Relaxed structures: NbIrSi

Films of NbIrSi were cut with (001), (010) or (100) faces. Each has the bulk's composition, and bare surfaces. The in-plane lattice was held at the bulk's, and all atoms relaxed.

The (010) surface of NbIrSi (Pnma), 7.6 Å film, relaxed in PBEsol (Quantum ESPRESSO):
24
Lattice="7.2602 0 0 0 6.391 0 0 0 18.6722" pbc="T T F"
Si 6.278 1.42 6.348
Si 4.613 4.615 6.348
Ir 4.007 2.24 6.576
Ir 6.883 5.436 6.576
Nb 1.096 3.082 6.716
Nb 2.534 6.278 6.716
Nb 4.871 0.142 8.322
Nb 6.019 3.337 8.322
Ir 0.505 0.956 8.352
Ir 3.125 4.152 8.352
Si 2.742 1.767 8.484
Si 0.888 4.962 8.484
Si 6.372 1.429 10.188
Si 4.519 4.624 10.188
Ir 4.135 2.239 10.32
Ir 6.755 5.435 10.32
Nb 1.241 3.054 10.35
Nb 2.389 6.249 10.35
Nb 4.727 0.113 11.956
Nb 6.164 3.309 11.956
Ir 0.377 0.955 12.096
Ir 3.253 4.15 12.096
Si 2.648 1.776 12.324
Si 0.983 4.971 12.324

The (100) surface of NbIrSi (Pnma), 9.6 Å film, relaxed in PBEsol (Quantum ESPRESSO):
18
Lattice="3.7776 0 0 0 7.2602 0 0 0 22.3545" pbc="T T F"
Si 2.833 0.856 6.552
Ir 0.944 6.847 7.148
Nb 0.944 2.357 7.831
Nb 2.833 4.917 8.147
Ir 2.833 0.476 8.972
Si 0.944 6.339 9.464
Si 2.833 2.752 9.664
Ir 0.944 4.099 10.26
Nb 0.944 1.267 11.019
Nb 2.833 5.993 11.336
Ir 2.833 3.161 12.095
Si 0.944 4.509 12.691
Si 2.833 0.921 12.891
Ir 0.944 6.784 13.383
Nb 0.944 2.343 14.208
Nb 2.833 4.903 14.524
Ir 2.833 0.413 15.207
Si 0.944 6.404 15.803
